Computed properties of Ga6PAs5 (R3)

The starting structure is that of GaAs (P6_3mc), with 1/6 of the As replaced by P in one ordered arrangement.

We optimised the atoms and lattice with plane-wave HSE06 in VASP, keeping the symmetry. For comparison we relaxed it with r2SCAN (VASP) and the machine-learned potential PET-MAD-S 1.6.

Computing times, on virtual CPUs of a shared Intel Xeon server
Method | k-points | One run
HSE06 (VASP) | 2×2×2 | not given
r2SCAN (VASP) | 5×5×5 | not given
SCAN (GPAW) | 5×5×5 | 3.9 min on 4 CPUs
SCAN+rVV10 (VASP) | 5×5×5 | not given
PBE0 (VASP) | 3×3×3 | not given
HSE06+BSE (VASP) | 5×5×5 | not given
PET-MAD-S 1.6 | n/a | under 1 s on 1 CPU
One run is the wall time to compute the 12-atom cell from scratch, at fixed geometry with those k-points, plus any analysis of its bands, orbitals and charges, which differs between methods. Semilocal runs correct the energies, forces and stresses of HSE06 (VASP) for a coarse k-mesh, and a single run's time leaves them out. The time of a method with +BSE in its name includes its semilocal bands and screening, but not the run whose gap it borrows.

The formation energy's elemental references include orthorhombic P. Optical values are for the mean permittivity over polarisations, from direct transitions, broadened by 0.1 eV or more, and lack excitons, local fields and phonons. They have a k-mesh of their own (8×8×8), which can leave them a few per cent off. For HSE06 they come from its own bands, often on a coarser mesh. The onset of absorption is not the band gap. In tests on known crystals, it was typically 23% too low in PBEsol and 8% too low in r2SCAN, but 9% too high with the hybrid HSE06. The HSE06 k-mesh is coarse, which can put its gap about 0.1 eV off.

Band gap (eV): HSE06 gives 1.55, r2SCAN gives 1.14
Formation energy (eV/atom): HSE06 gives −0.467, r2SCAN gives −0.455, PET-MAD-S 1.6 gives −0.440
Volume per atom (Å³): HSE06 gives 22.40, r2SCAN gives 22.30, PET-MAD-S 1.6 gives 22.38
Onset of strong absorption (10 per μm), in eV: HSE06 gives 2.82, r2SCAN gives 2.44

In HSE06 the gap is direct; the valence edge is mainly As p; the conduction edge is mainly Ga s and As s. BLYP in the program Quantum ESPRESSO disagrees on the band gap, giving 0.51 eV. PBE0 typically makes a semiconductor's gap 0.5 eV too wide. The hybrid PBE0 in the program VASP disagrees on the band gap, giving 2.14 eV.

At 0 K, PET-MAD-S 1.6 finds no imaginary vibration at the zone centre.

{"space_group": "R3 (No. 146, hexagonal axes)", "abc_angstrom": [6.884, 6.884, 19.651], "angles": [90, 90, 120], "sites": [["P", "3a", 0, 0, 0.2088], ["Ga", "3a", 0, 0, 0.668], ["Ga", "9b", 0.3241, 0.3259, 0.1675], ["Ga", "3a", 0, 0, 0.3308], ["Ga", "3a", 0, 0, 0.9988], ["As", "3a", 0, 0, 0.874], ["As", "9b", 0.3311, 0.3332, 0.042], ["As", "3a", 0, 0, 0.5428]]}